Relaxed structures: CsTaSe3

In CsTaSe3, every Se atom was replaced by S or Te. Each began in the structure of CsTaSe3, and the atoms and the lattice relaxed within its symmetry.

CsTaSe3 (P63mc), relaxed in r2SCAN (VASP):
{"group": "P6_3mc", "cell": {"a": 7.687, "c": 6.182}, "sites": [["Cs", "2b", "1/3", "2/3", 0.2529], ["Se", "6c", 0.1574, 0.3149, 0.7494], ["Ta", "2a", 0, 0, 0.4544]]}

CsTaSe3 (P63mc), relaxed in PBEsol (VASP):
{"group": "P6_3mc", "cell": {"a": 7.494, "c": 6.049}, "sites": [["Cs", "2b", "1/3", "2/3", 0.251], ["Se", "6c", 0.1615, 0.323, 0.7468], ["Ta", "2a", 0, 0, 0.464]]}

CsTaS3 (P63mc), unstable to distortion according to a learned potential, relaxed in r2SCAN (VASP):
{"group": "P6_3mc", "cell": {"a": 7.416, "c": 6.04}, "sites": [["Cs", "2b", "1/3", "2/3", 0.2509], ["S", "6c", 0.1531, 0.3063, 0.7507], ["Ta", "2a", 0, 0, 0.4523]]}

CsTaS3 (P63mc), unstable to distortion according to a learned potential, relaxed in PBEsol (VASP):
{"group": "P6_3mc", "cell": {"a": 7.253, "c": 5.933}, "sites": [["Cs", "2b", "1/3", "2/3", 0.2509], ["S", "6c", 0.1565, 0.313, 0.749], ["Ta", "2a", 0, 0, 0.4575]]}

CsTaTe3 (P63/mmc), relaxed in PBEsol (VASP):
{"group": "P6_3/mmc", "cell": {"a": 7.961, "c": 6.256}, "sites": [["Cs", "2d", "1/3", "2/3", 0.75], ["Ta", "2a", 0, 0, 0], ["Te", "6h", 0.1667, 0.3334, 0.25]]}

CsTaS3 (P63mc), held on the lattice of CsTaSe3, relaxed in r2SCAN (VASP):
{"group": "P6_3mc", "cell": {"a": 7.689, "c": 6.182}, "sites": [["Cs", "2b", "1/3", "2/3", 0.2528], ["S", "6c", 0.1473, 0.2946, 0.7513], ["Ta", "2a", 0, 0, 0.4486]]}

CsTaS3 (P63mc), held on the lattice of CsTaSe3, relaxed in PBEsol (VASP):
{"group": "P6_3mc", "cell": {"a": 7.497, "c": 6.048}, "sites": [["Cs", "2b", "1/3", "2/3", 0.2539], ["S", "6c", 0.151, 0.302, 0.7492], ["Ta", "2a", 0, 0, 0.4539]]}
